Trigonal TaWMoS6 from first principles

The starting structure is that of WS2 (R3m), with 1/3 of the W replaced by Mo and 1/3 of the W replaced by Ta in one ordered arrangement.

Method
We optimised the atoms and lattice with plane-wave r2SCAN+D3(BJ) in our DFT code, keeping the symmetry. For comparison we relaxed it with rVV10 (Quantum ESPRESSO).

Computing times, on virtual CPUs of a shared Intel Xeon (Granite Rapids) server
Method | k-points | One run
r2SCAN+D3(BJ) (our DFT code) | 10×10×2 | 89 s on 1 CPU
r2SCAN+D3(BJ) (VASP) | 10×10×2 | not given
rVV10 (Quantum ESPRESSO) | 10×10×2 | not given
r2SCAN (our DFT code) | 10×10×2 | 4 min on 1 CPU
One run is the wall time to compute the 9-atom cell from scratch, at fixed geometry with those k-points, plus any analysis of its bands, orbitals and charges, which differs between methods.

The formation energy's elemental references include the S8 molecule. The density of states is a broadened average over interpolated bands, and can be 20% or more from the value at the Fermi level itself. The k-mesh alone can make changes of about 3% in the density of states, so its trend here is hardly resolved.

Structure
The crystal is trigonal, P3m1 (No. 156), with a = 3.222 Å, c = 18.303 Å. Its sites are S 1a (0, 0, 0.5793), 1a (0, 0, 0.7523), 1c (2/3, 1/3, 0.9157), 1c (2/3, 1/3, 0.0840), 1b (1/3, 2/3, 0.2485), 1b (1/3, 2/3, 0.4162); Mo 1c (2/3, 1/3, 0.3323); Ta 1b (1/3, 2/3, 0.6658); W 1a (0, 0, 0.9999).

Properties
Property | Method and value
Formation energy (eV/atom) | r2SCAN+D3(BJ) gives −1.101, rVV10 gives −1.002
Volume per atom (Å³) | r2SCAN+D3(BJ) gives 18.28, rVV10 gives 18.87
Density of states at E_F (states/eV per atom) | r2SCAN+D3(BJ) gives 0.25, rVV10 gives 0.28

It has no band gap in r2SCAN+D3(BJ), and the states at the Fermi level are mainly Ta d and S p.